Relaxed structures from a DFT study of Ca on In's site in In2O3 (Ia-3)

They can include metastable forms and reference structures, such as a clean host or a free molecule. Learned potentials proposed many of the starting structures, and made any amorphous part.

A periodic cell (CaIn63O96, charge +1), relaxed in r2SCAN:
160
Lattice="-10.1568 -10.1568 0 -10.1568 0 -10.1568 0 -10.1568 -10.1568" pbc="T T T"
O -11.579 -11.504 -19.337
O -14.278 -13.807 -18.97
O -16.582 -16.192 -18.892
O -9.183 -10.671 -18.337
In -13.058 -15.245 -17.776
In -12.419 -10.158 -17.774
In -10.269 -7.587 -17.51
In -15.273 -12.702 -17.438
O -9.187 -9.648 -17.214
O -16.605 -14.286 -16.653
O -13.949 -11.126 -16.661
O -14.266 -16.658 -16.58
O -16.227 -18.775 -16.48
O -11.245 -11.618 -16.546
O -18.933 -16.742 -16.247
O -13.837 -13.895 -16.217
O -11.578 -8.811 -16.211
In -12.696 -17.433 -15.242
In -15.229 -15.226 -15.24
In -10.162 -15.238 -15.227
In -17.791 -13.049 -15.222
In -12.762 -12.375 -15.208
In -10.248 -10.213 -15.237
In -5.063 -10.151 -15.209
In -7.543 -7.893 -15.153
In -10.169 -5.103 -15.229
O -13.803 -18.967 -14.251
O -11.596 -13.899 -14.265
O -8.766 -11.49 -14.301
O -13.823 -8.822 -14.284
O -16.642 -16.531 -14.233
O -9.185 -8.747 -14.039
O -11.127 -16.663 -13.897
O -16.206 -13.804 -13.902
O -14.291 -11.566 -13.897
O -11.128 -6.52 -13.904
O -13.891 -16.199 -13.815
O -18.984 -14.284 -13.807
O -8.814 -14.258 -13.809
O -11.529 -11.145 -13.793
O -6.411 -9.171 -13.768
In -15.21 -17.759 -13.02
In -10.168 -12.705 -13.041
In -17.431 -15.237 -12.697
In -12.35 -15.236 -12.696
In -7.965 -10.179 -12.726
In -2.892 -10.168 -12.691
In -13.05 -10.146 -12.7
In -12.36 -5.079 -12.695
In -10.167 -17.765 -12.35
In -15.21 -12.713 -12.372
In -10.158 -7.618 -12.383
In -5.082 -12.698 -12.349
O -11.527 -19.326 -11.598
O -8.814 -16.212 -11.583
O -13.89 -14.273 -11.577
O -16.567 -11.143 -11.624
O -6.433 -11.133 -11.591
O -11.488 -9.178 -11.607
O -8.828 -6.03 -11.584
O -11.126 -13.81 -11.495
O -9.192 -11.579 -11.515
O -14.249 -8.727 -11.513
O -4.133 -8.746 -11.494
O -6.049 -6.512 -11.49
O -11.127 -3.639 -11.488
O -19.34 -11.566 -11.354
O -16.641 -13.942 -11.159
O -8.739 -8.804 -11.195
O -11.595 -16.572 -11.126
O -6.51 -13.893 -11.122
O -13.804 -11.503 -11.14
O -3.665 -11.492 -11.108
O -11.577 -6.412 -11.138
In -7.597 -17.428 -10.173
In -10.16 -15.233 -10.165
In -5.083 -15.231 -10.161
In -12.695 -13.038 -10.151
In -17.699 -12.421 -10.241
In -7.632 -12.358 -10.161
In -15.22 -10.162 -10.182
In -10.162 -10.157 -10.176
In -5.114 -10.159 -10.155
In -0.09 -10.102 -10.154
In -12.694 -7.955 -10.163
In -2.603 -7.939 -10.183
In -7.635 -7.265 -10.168
In -10.168 -5.055 -10.161
In -5.072 -5.089 -10.151
In -12.718 -2.881 -10.157
O -16.566 -8.761 -9.284
O -8.741 -13.897 -9.183
O -11.579 -11.497 -9.188
O -6.545 -8.808 -9.191
O -13.809 -6.416 -9.198
O -3.678 -6.418 -9.175
O -8.774 -3.572 -9.145
O -16.227 -11.696 -8.912
O -9.2 -16.668 -8.828
O -14.264 -13.813 -8.812
O -6.075 -11.581 -8.816
O -11.114 -8.722 -8.831
O -1.088 -8.698 -8.846
O -9.197 -6.443 -8.821
O -11.501 -14.275 -8.728
O -8.834 -11.125 -8.742
O -13.891 -9.199 -8.725
O -3.791 -9.188 -8.73
O -6.448 -6.028 -8.739
O -11.521 -4.119 -8.736
In -10.162 -12.706 -7.957
In -15.236 -7.605 -7.969
In -5.116 -7.611 -7.955
In -10.268 -2.57 -7.882
In -7.971 -15.26 -7.628
Ca -17.227 -10.158 -7.617
In -12.342 -10.157 -7.617
In -7.302 -10.156 -7.619
In -7.97 -5.053 -7.606
In -2.9 -5.069 -7.616
In -10.162 -7.608 -7.278
In -5.079 -2.551 -7.266
O -13.891 -11.114 -6.51
O -8.835 -9.189 -6.494
O -11.502 -6.041 -6.507
O -1.364 -6.039 -6.499
O -6.425 -4.12 -6.501
O -9.198 -13.87 -6.413
O -11.114 -11.593 -6.404
O -6.077 -8.733 -6.421
O -4.121 -6.505 -6.422
O -9.201 -3.646 -6.406
O -8.742 -6.417 -6.052
O -6.547 -11.506 -6.046
O -11.579 -8.819 -6.047
O -3.652 -3.74 -6.037
O -6.408 -1.396 -5.949
In -12.692 -12.358 -5.072
In -10.161 -10.157 -5.059
In -5.117 -10.154 -5.082
In -7.633 -7.955 -5.075
In -2.562 -7.277 -5.079
In -5.082 -5.082 -5.075
In -7.598 -2.884 -5.062
O -6.509 -6.421 -4.114
O -1.42 -3.745 -4.096
O -8.737 -11.509 -4.039
O -9.192 -8.734 -3.721
O -3.736 -6.05 -3.655
O -6.042 -3.67 -3.724
O -4.091 -1.429 -3.722
O -11.487 -11.136 -3.628
O -6.434 -9.179 -3.645
In -10.157 -12.696 -2.852
In -5.081 -7.615 -2.888
In -7.964 -10.133 -2.509
In -7.273 -5.079 -2.54
O -6.041 -6.488 -1.355
O -3.736 -4.106 -1.423
O -8.766 -8.824 -0.933

A periodic cell (CaIn63O96, atomic moments summing to 0.9 μB), relaxed in r2SCAN:
160
Lattice="-10.1568 -10.1568 0 -10.1568 0 -10.1568 0 -10.1568 -10.1568" pbc="T T T"
O -11.619 -11.5 -19.346
O -14.267 -13.809 -18.973
O -16.575 -16.187 -18.884
In -13.036 -15.23 -17.779
In -12.361 -10.157 -17.773
In -15.239 -12.698 -17.433
In -10.166 -7.617 -17.421
O -16.577 -14.264 -16.658
O -13.902 -11.129 -16.66
O -14.251 -16.643 -16.583
O -11.132 -11.579 -16.578
O -8.874 -9.137 -16.607
O -16.148 -18.798 -16.502
O -18.888 -16.557 -16.197
O -13.811 -13.894 -16.204
O -11.621 -8.815 -16.202
In -15.227 -20.302 -15.232
In -12.694 -17.43 -15.235
In -15.239 -15.238 -15.236
In -10.152 -15.228 -15.235
In -17.773 -13.04 -15.234
In -12.694 -12.35 -15.238
In -10.171 -10.141 -15.229
In -7.619 -7.954 -15.232
O -13.799 -18.966 -14.255
O -16.662 -16.569 -14.257
O -11.582 -13.892 -14.267
O -8.738 -11.493 -14.269
O -13.817 -8.816 -14.265
O -11.122 -16.657 -13.894
O -16.201 -13.81 -13.896
O -14.265 -11.584 -13.897
O -9.188 -8.727 -13.874
O -11.128 -6.501 -13.891
O -13.893 -16.201 -13.812
O -18.973 -14.264 -13.81
O -8.813 -14.264 -13.807
O -11.501 -11.125 -13.81
O -6.42 -9.185 -13.794
In -15.235 -17.774 -13.041
In -10.156 -12.693 -13.043
In -17.433 -15.235 -12.697
In -12.35 -15.235 -12.695
In -13.04 -10.157 -12.696
In -7.961 -10.158 -12.696
In -2.881 -10.157 -12.694
In -12.355 -5.079 -12.697
In -5.082 -12.695 -12.358
In -10.154 -17.775 -12.349
In -15.237 -12.694 -12.349
In -10.158 -7.618 -12.348
O -11.5 -19.344 -11.583
O -8.812 -16.206 -11.583
O -13.893 -14.268 -11.579
O -16.578 -11.126 -11.598
O -6.421 -11.127 -11.579
O -11.495 -9.189 -11.579
O -8.817 -6.05 -11.582
O -11.121 -13.813 -11.498
O -19.346 -11.585 -11.52
O -9.187 -11.582 -11.499
O -14.257 -8.736 -11.507
O -4.109 -8.73 -11.495
O -6.046 -6.504 -11.496
O -11.128 -3.656 -11.502
O -11.582 -16.578 -11.126
O -16.664 -13.902 -11.136
O -6.503 -13.891 -11.122
O -13.799 -11.502 -11.136
O -3.66 -11.499 -11.127
O -8.732 -8.817 -11.119
O -11.585 -6.423 -11.124
In -7.602 -17.43 -10.162
In -10.152 -15.241 -10.156
In -12.694 -13.038 -10.157
In -17.777 -12.358 -10.164
In -7.617 -12.353 -10.156
In -15.228 -10.168 -10.159
In -10.156 -10.159 -10.157
In -5.081 -10.154 -10.158
In -12.702 -7.969 -10.155
In -2.538 -7.962 -10.153
In -7.617 -7.274 -10.157
In -10.157 -5.082 -10.162
In -5.083 -5.075 -10.155
In -12.702 -2.886 -10.163
O -16.576 -8.761 -9.262
O -8.734 -13.893 -9.188
O -11.575 -11.501 -9.188
O -6.505 -8.815 -9.187
O -13.803 -6.415 -9.189
O -3.655 -6.419 -9.187
O -8.731 -3.757 -9.195
O -16.149 -11.677 -8.89
O -9.187 -16.663 -8.813
O -14.251 -13.826 -8.808
O -6.047 -11.58 -8.816
O -11.119 -8.732 -8.816
O -0.975 -8.737 -8.814
O -9.19 -6.505 -8.816
O -8.874 -1.022 -8.786
O -11.494 -14.27 -8.732
O -8.813 -11.126 -8.733
O -13.877 -9.192 -8.728
O -3.744 -9.185 -8.732
O -6.421 -6.05 -8.733
O -11.499 -4.112 -8.74
In -10.155 -12.695 -7.961
In -15.232 -7.619 -7.964
In -5.081 -7.616 -7.959
In -10.165 -2.541 -7.968
In -7.962 -15.235 -7.618
Ca -17.418 -10.158 -7.617
In -12.346 -10.158 -7.617
In -7.274 -10.157 -7.618
In -7.962 -5.079 -7.616
In -2.879 -5.081 -7.612
In -10.155 -7.619 -7.274
In -5.074 -2.537 -7.27
O -13.877 -11.119 -6.505
O -8.813 -9.188 -6.503
O -11.494 -6.044 -6.504
O -1.344 -6.044 -6.495
O -6.418 -4.124 -6.506
O -9.188 -13.807 -6.419
O -11.116 -11.581 -6.419
O -6.048 -8.734 -6.42
O -4.111 -6.502 -6.419
O -9.185 -3.65 -6.421
O -6.505 -11.499 -6.049
O -11.576 -8.812 -6.046
O -8.735 -6.421 -6.047
O -3.648 -3.74 -6.044
O -6.417 -1.398 -5.971
In -12.699 -12.344 -5.082
In -10.155 -10.155 -5.079
In -5.082 -10.16 -5.077
In -7.618 -7.962 -5.079
In -2.547 -7.272 -5.074
In -5.08 -5.077 -5.079
In 0 -5.074 -5.075
In -7.604 -2.882 -5.069
O -8.731 -11.496 -4.118
O -6.503 -6.424 -4.113
O -1.428 -3.734 -4.111
O -11.496 -11.123 -3.656
O -6.422 -9.187 -3.657
O -9.188 -8.73 -3.737
O -3.739 -6.048 -3.654
O -6.041 -3.67 -3.726
O -4.099 -1.418 -3.727
In -10.158 -12.695 -2.89
In -5.081 -7.619 -2.877
In -7.962 -10.157 -2.54
In -7.271 -5.079 -2.539
O -6.041 -6.487 -1.351
O -3.739 -4.109 -1.425
O -8.739 -8.819 -0.965
In -5.08 -5.08 0.002
In -0.014 -0.017 -0.008

A periodic cell (CaIn31O48, charge +1), relaxed in HSE06:
80
Lattice="0 0 -10.1568 0 10.1568 0 10.1568 0 0" pbc="T T T"
In 7.621 7.281 -10.149
O 3.749 1.415 -9.293
O 6.496 3.741 -9.185
O 8.768 8.813 -9.177
O 1.398 6.598 -9.137
O 9.105 1.477 -8.864
O 4.079 8.625 -8.912
O 0.968 3.721 -8.833
O 6.065 6.498 -8.805
O 6.4 0.957 -8.724
O 3.724 4.143 -8.748
O 8.812 6.036 -8.736
O 0.986 9.662 -8.169
In 5.066 2.555 -7.967
In 10.068 7.571 -7.88
Ca 3.091 0 -7.618
In 7.935 -0.001 -7.618
In 2.197 5.079 -7.618
In 7.262 5.078 -7.618
In 10.067 2.585 -7.356
In 5.065 7.602 -7.27
O 0.985 0.492 -7.07
O 8.812 4.121 -6.501
O 3.725 6.013 -6.488
O 6.4 9.198 -6.512
O 6.065 3.658 -6.432
O 0.968 6.434 -6.403
O 9.106 8.679 -6.373
O 4.079 1.532 -6.324
O 8.769 1.343 -6.06
O 1.398 3.558 -6.1
O 6.496 6.416 -6.051
O 3.749 8.742 -5.943
In 5.087 0.004 -5.056
In 7.621 2.875 -5.087
In 0.007 5.05 -5.066
In 5.108 5.083 -5.078
In 7.587 7.929 -5.052
In 10.092 10.094 -5.063
In 2.635 2.273 -4.986
In 2.571 7.256 -5.05
O 6.521 1.338 -4.111
O 3.698 3.783 -4.075
O 8.749 6.404 -4.09
O 1.41 8.802 -4.064
O 1.006 1.396 -3.878
O 9.213 3.637 -3.749
O 6.455 4.101 -3.663
O 1.362 6.037 -3.656
O 4.143 6.492 -3.729
O 6.086 8.742 -3.728
O 3.764 0.999 -3.599
O 8.83 9.159 -3.615
In 5.133 2.553 -2.862
In 0.017 7.608 -2.858
In 2.214 0 -2.54
In 7.286 0 -2.54
In 2.914 5.078 -2.539
In 7.981 5.078 -2.539
In 0.016 2.549 -2.223
In 5.131 7.604 -2.217
O 8.83 0.997 -1.465
O 3.764 9.158 -1.48
O 6.086 1.414 -1.351
O 4.144 3.664 -1.351
O 1.361 4.118 -1.424
O 6.455 6.055 -1.417
O 9.214 6.52 -1.331
O 1.006 8.761 -1.202
O 1.41 1.355 -1.016
O 8.749 3.752 -0.989
O 3.697 6.373 -1.005
O 6.52 8.818 -0.968
In 2.635 7.884 -0.094
In 10.092 0.062 -0.017
In 7.586 2.228 -0.028
In 2.572 2.9 -0.031
In 0.007 5.107 -0.014
In 5.108 5.074 -0.001
In 5.087 10.153 -0.024

A periodic cell (CaIn31O48, charge -1), relaxed in HSE06:
80
Lattice="0 0 -10.1568 0 10.1568 0 10.1568 0 0" pbc="T T T"
In 7.611 2.185 -10.152
In 5.074 5.081 -10.153
O 3.734 1.4 -9.264
O 6.503 3.731 -9.191
O 1.426 6.389 -9.197
O 8.684 8.81 -9.19
O 4.156 8.645 -8.889
O 9.184 1.421 -8.815
O 0.971 3.64 -8.815
O 6.066 6.479 -8.809
O 1.27 9.124 -8.8
O 6.427 0.964 -8.736
O 3.734 4.127 -8.737
O 8.819 6.04 -8.742
In 5.073 2.536 -7.962
In 10.149 7.617 -7.978
Ca 2.872 0 -7.62
In 7.956 0 -7.62
In 2.191 5.078 -7.62
In 7.276 5.078 -7.62
In 10.15 2.538 -7.262
In 5.073 7.619 -7.278
O 8.819 4.115 -6.498
O 3.734 6.029 -6.503
O 6.427 9.191 -6.504
O 1.27 1.032 -6.44
O 4.157 1.511 -6.351
O 6.066 3.677 -6.431
O 0.971 6.515 -6.425
O 9.184 8.735 -6.425
O 8.684 1.346 -6.05
O 1.426 3.766 -6.043
O 6.504 6.423 -6.048
O 3.733 8.756 -5.977
In 5.072 0.012 -5.083
In 10.143 0.022 -5.079
In 2.534 2.2 -5.084
In 7.606 2.889 -5.078
In 0.005 5.088 -5.082
In 5.074 5.074 -5.087
In 2.555 7.277 -5.076
In 7.61 7.97 -5.087
O 6.501 1.347 -4.096
O 3.652 3.74 -4.102
O 8.732 6.425 -4.112
O 1.412 8.818 -4.123
O 0.964 1.428 -3.71
O 9.185 3.662 -3.734
O 6.419 4.11 -3.656
O 1.346 6.053 -3.658
O 4.116 6.486 -3.731
O 6.056 8.738 -3.734
O 8.81 9.191 -3.662
O 3.728 0.976 -3.639
In 5.072 2.534 -2.882
In 10.155 7.621 -2.897
In 2.186 -0.001 -2.542
In 7.268 -0.001 -2.541
In 2.888 5.078 -2.542
In 7.961 5.078 -2.542
In 10.155 2.534 -2.186
In 5.072 7.621 -2.201
O 8.811 0.964 -1.421
O 4.116 3.669 -1.352
O 1.346 4.103 -1.425
O 6.419 6.046 -1.426
O 0.964 8.727 -1.373
O 3.728 9.18 -1.444
O 6.057 1.418 -1.349
O 9.186 6.494 -1.35
O 1.413 1.337 -0.96
O 8.732 3.73 -0.971
O 3.653 6.416 -0.981
O 6.5 8.807 -0.986
In 2.554 2.878 -0.007
In 0.004 5.068 -0.001
In 7.607 7.266 -0.005
In 2.534 7.956 0.001
In 5.072 10.143 0
In 10.142 10.134 -0.004

A periodic cell (CaIn31O48, net moment 1 μB), relaxed in HSE06:
80
Lattice="0 0 -10.1568 0 10.1568 0 10.1568 0 0" pbc="T T T"
In 10.138 5.057 -10.155
In 7.624 2.205 -10.145
O 3.731 1.349 -9.252
O 6.499 3.776 -9.178
O 1.396 6.375 -9.2
O 8.719 8.819 -9.192
O 4.233 8.512 -8.926
O 9.187 1.421 -8.813
O 0.964 3.64 -8.813
O 5.972 6.595 -8.829
O 1.345 9.1 -8.825
O 6.425 0.975 -8.746
O 3.731 4.107 -8.738
O 8.765 6.061 -8.747
In 10.153 7.618 -7.973
In 5.072 2.535 -7.949
Ca 2.848 0.025 -7.572
In 7.958 0.005 -7.621
In 2.188 5.068 -7.616
In 7.277 5.076 -7.603
In 10.144 2.545 -7.258
In 5.094 7.591 -7.137
O 8.82 4.118 -6.498
O 3.733 6.014 -6.484
O 6.431 9.194 -6.493
O 1.265 1.034 -6.442
O 6.065 3.678 -6.426
O 0.971 6.511 -6.43
O 9.189 8.741 -6.431
O 4.152 1.514 -6.344
O 8.683 1.348 -6.05
O 1.423 3.766 -6.038
O 6.526 6.405 -6.036
O 3.728 8.759 -5.987
In 5.076 0.028 -5.074
In 10.141 0.027 -5.077
In 2.529 2.205 -5.076
In 7.611 2.892 -5.072
In 0.001 5.086 -5.079
In 5.068 5.054 -5.068
In 2.539 7.273 -5.07
In 7.63 7.98 -5.077
O 6.501 1.355 -4.096
O 3.645 3.737 -4.093
O 8.728 6.427 -4.112
O 1.416 8.822 -4.126
O 0.964 1.432 -3.713
O 9.18 3.667 -3.73
O 1.339 6.055 -3.656
O 4.112 6.489 -3.732
O 6.058 8.743 -3.734
O 8.814 9.2 -3.664
O 3.732 0.973 -3.63
O 6.417 4.115 -3.649
In 5.07 2.545 -2.887
In 10.144 7.619 -2.911
In 7.285 0.018 -2.552
In 2.183 0.007 -2.547
In 2.869 5.064 -2.547
In 7.957 5.085 -2.538
In 10.153 2.54 -2.188
In 5.074 7.624 -2.209
O 8.817 0.972 -1.416
O 6.08 1.457 -1.36
O 1.337 4.1 -1.418
O 6.415 6.059 -1.407
O 0.939 8.739 -1.393
O 3.715 9.175 -1.411
O 4.105 3.661 -1.345
O 9.183 6.502 -1.347
O 1.42 1.335 -0.96
O 8.722 3.738 -0.97
O 3.64 6.41 -0.995
O 6.491 8.835 -0.988
In 5.092 0.052 -0.067
In 2.457 7.905 -0.084
In 2.546 2.867 -0.001
In 5.057 5.079 -0.008
In 7.614 7.299 -0.023
In 0.001 10.151 -0.003

A periodic cell (CaIn31O48, charge +1), relaxed in DD-RSH-CAM:
80
Lattice="0 0 -10.1568 0 10.1568 0 10.1568 0 0" pbc="T T T"
In 7.62 7.281 -10.152
O 3.765 1.426 -9.297
O 6.489 3.737 -9.186
O 8.769 8.811 -9.176
O 1.396 6.605 -9.142
O 9.103 1.476 -8.861
O 4.078 8.628 -8.914
O 0.963 3.733 -8.826
O 3.719 4.145 -8.755
O 6.066 6.49 -8.801
O 6.408 0.958 -8.731
O 8.806 6.041 -8.74
O 0.973 9.668 -8.166
In 5.068 2.556 -7.969
In 10.064 7.57 -7.883
Ca 3.08 -0.001 -7.618
In 7.937 0 -7.618
In 2.197 5.079 -7.618
In 7.258 5.078 -7.618
In 10.064 2.587 -7.353
In 5.068 7.6 -7.268
O 0.972 0.486 -7.073
O 8.806 4.116 -6.496
O 3.72 6.011 -6.481
O 6.408 9.197 -6.505
O 6.067 3.666 -6.435
O 0.963 6.423 -6.41
O 9.104 8.68 -6.376
O 4.077 1.529 -6.323
O 8.77 1.345 -6.06
O 1.396 3.551 -6.095
O 6.489 6.419 -6.051
O 3.765 8.73 -5.938
In 5.089 0.001 -5.053
In 7.62 2.875 -5.085
In 0.004 5.049 -5.065
In 5.109 5.083 -5.077
In 7.587 7.929 -5.055
In 10.087 10.091 -5.063
In 2.643 2.279 -4.978
In 2.574 7.252 -5.049
O 6.514 1.341 -4.106
O 3.709 3.779 -4.067
O 8.753 6.406 -4.088
O 1.401 8.794 -4.06
O 1.012 1.388 -3.878
O 9.212 3.645 -3.743
O 6.459 4.098 -3.668
O 1.369 6.036 -3.663
O 4.143 6.486 -3.726
O 6.093 8.746 -3.725
O 3.763 1.002 -3.6
O 8.826 9.158 -3.624
In 5.136 2.551 -2.857
In 0.014 7.604 -2.861
In 2.212 0 -2.54
In 7.288 0 -2.54
In 2.918 5.078 -2.539
In 7.98 5.078 -2.539
In 0.014 2.552 -2.22
In 5.135 7.605 -2.222
O 8.826 0.998 -1.456
O 3.762 9.155 -1.479
O 6.093 1.41 -1.354
O 4.144 3.67 -1.354
O 1.368 4.119 -1.416
O 6.459 6.058 -1.411
O 9.212 6.512 -1.336
O 1.012 8.769 -1.202
O 1.401 1.362 -1.019
O 8.753 3.75 -0.991
O 3.709 6.378 -1.012
O 6.513 8.815 -0.973
In 2.643 7.878 -0.102
In 10.087 0.065 -0.017
In 7.586 2.227 -0.024
In 2.574 2.904 -0.031
In 0.004 5.107 -0.015
In 5.108 5.074 -0.003
In 5.089 10.156 -0.026

A periodic cell (CaIn31O48, charge -1), relaxed in DD-RSH-CAM:
80
Lattice="0 0 -10.1568 0 10.1568 0 10.1568 0 0" pbc="T T T"
In 7.611 2.183 -10.152
In 5.076 5.08 -10.154
O 3.744 1.407 -9.266
O 6.497 3.727 -9.189
O 1.419 6.391 -9.195
O 8.689 8.805 -9.189
O 4.155 8.648 -8.887
O 9.182 1.414 -8.811
O 0.973 3.647 -8.81
O 6.068 6.472 -8.807
O 1.266 9.115 -8.814
O 6.433 0.965 -8.742
O 3.73 4.126 -8.744
O 8.814 6.041 -8.749
In 5.074 2.536 -7.963
In 10.148 7.615 -7.98
Ca 2.866 -0.001 -7.62
In 7.957 -0.001 -7.62
In 2.19 5.078 -7.62
In 7.274 5.078 -7.62
In 10.149 2.539 -7.26
In 5.074 7.619 -7.277
O 8.814 4.114 -6.491
O 3.731 6.029 -6.496
O 6.433 9.19 -6.497
O 1.267 1.041 -6.425
O 4.156 1.507 -6.353
O 6.068 3.683 -6.433
O 0.973 6.508 -6.43
O 9.182 8.741 -6.429
O 8.69 1.35 -6.051
O 6.498 6.428 -6.05
O 1.419 3.764 -6.045
O 3.743 8.748 -5.974
In 5.072 0.012 -5.083
In 10.141 0.021 -5.077
In 2.534 2.201 -5.082
In 7.606 2.89 -5.078
In 0.005 5.088 -5.082
In 5.076 5.076 -5.086
In 2.556 7.275 -5.076
In 7.611 7.972 -5.087
O 6.495 1.352 -4.094
O 3.66 3.737 -4.099
O 8.739 6.43 -4.11
O 1.406 8.814 -4.121
O 0.965 1.421 -3.704
O 9.183 3.668 -3.729
O 6.424 4.108 -3.663
O 1.351 6.055 -3.664
O 4.115 6.48 -3.727
O 6.059 8.743 -3.73
O 8.806 9.189 -3.668
O 3.724 0.979 -3.644
In 5.072 2.534 -2.883
In -0.001 7.621 -2.899
In 2.186 -0.001 -2.542
In 7.266 -0.001 -2.541
In 2.89 5.078 -2.542
In 7.963 5.078 -2.542
In 10.156 2.535 -2.184
In 5.072 7.621 -2.2
O 8.806 0.966 -1.416
O 6.059 1.412 -1.353
O 4.114 3.675 -1.356
O 1.351 4.101 -1.419
O 6.424 6.048 -1.42
O 9.184 6.487 -1.354
O 0.965 8.734 -1.379
O 3.724 9.177 -1.439
O 1.407 1.341 -0.963
O 8.739 3.726 -0.973
O 3.661 6.419 -0.984
O 6.494 8.803 -0.989
In 2.555 2.88 -0.007
In 0.004 5.068 -0.001
In 7.607 7.265 -0.004
In 2.534 7.955 -0.001
In 5.072 10.143 0
In 10.141 10.134 -0.006

A periodic cell (CaIn31O48, net moment 1 μB), relaxed in DD-RSH-CAM:
80
Lattice="0 0 -10.1568 0 10.1568 0 10.1568 0 0" pbc="T T T"
In 10.139 5.057 -10.153
In 7.63 2.204 -10.143
In 5.063 5.085 -10.147
O 3.738 1.358 -9.258
O 6.492 3.753 -9.177
O 1.392 6.376 -9.205
O 8.723 8.812 -9.19
O 4.219 8.521 -8.923
O 6.428 0.97 -8.761
O 9.186 1.413 -8.805
O 0.967 3.644 -8.805
O 5.994 6.555 -8.804
O 1.343 9.091 -8.847
O 3.725 4.101 -8.739
O 8.776 6.054 -8.748
In 5.075 2.533 -7.951
In 10.152 7.614 -7.979
In 7.956 0.002 -7.623
Ca 2.816 0.05 -7.569
In 2.188 5.069 -7.617
In 7.277 5.069 -7.611
In 10.136 2.553 -7.253
In 5.125 7.556 -7.133
O 8.816 4.117 -6.485
O 3.736 6.007 -6.47
O 6.439 9.18 -6.488
O 1.255 1.054 -6.421
O 6.064 3.681 -6.427
O 0.978 6.509 -6.437
O 9.191 8.75 -6.437
O 4.142 1.508 -6.347
O 8.682 1.351 -6.054
O 1.419 3.769 -6.04
O 6.534 6.396 -6.018
O 3.745 8.743 -6.02
In 5.076 0.022 -5.082
In 10.135 0.032 -5.072
In 2.525 2.214 -5.068
In 7.611 2.893 -5.072
In 5.073 5.049 -5.06
In 0.004 5.089 -5.08
In 2.546 7.27 -5.074
In 7.636 7.981 -5.075
O 6.49 1.356 -4.098
O 3.652 3.734 -4.084
O 8.741 6.433 -4.108
O 1.413 8.819 -4.132
O 0.964 1.429 -3.703
O 9.178 3.677 -3.725
O 6.425 4.112 -3.652
O 1.35 6.059 -3.663
O 4.114 6.486 -3.725
O 6.059 8.748 -3.729
O 8.81 9.198 -3.672
O 3.729 0.975 -3.639
In 5.073 2.549 -2.89
In 10.144 7.616 -2.916
In 2.178 0.012 -2.552
In 7.284 0.017 -2.556
In 2.878 5.07 -2.541
In 7.96 5.087 -2.534
In 10.153 2.544 -2.186
In 5.074 7.624 -2.202
O 8.81 0.976 -1.413
O 6.089 1.458 -1.373
O 1.343 4.1 -1.415
O 6.418 6.063 -1.4
O 0.931 8.752 -1.412
O 3.705 9.177 -1.402
O 4.111 3.673 -1.346
O 9.178 6.498 -1.348
O 1.412 1.342 -0.959
O 8.733 3.734 -0.97
O 3.645 6.423 -0.988
O 6.474 8.836 -0.98
In 5.09 0.084 -0.094
In 2.421 7.901 -0.115
In 2.548 2.878 -0.004
In 7.602 7.288 -0.001
In 10.148 10.15 -0.006
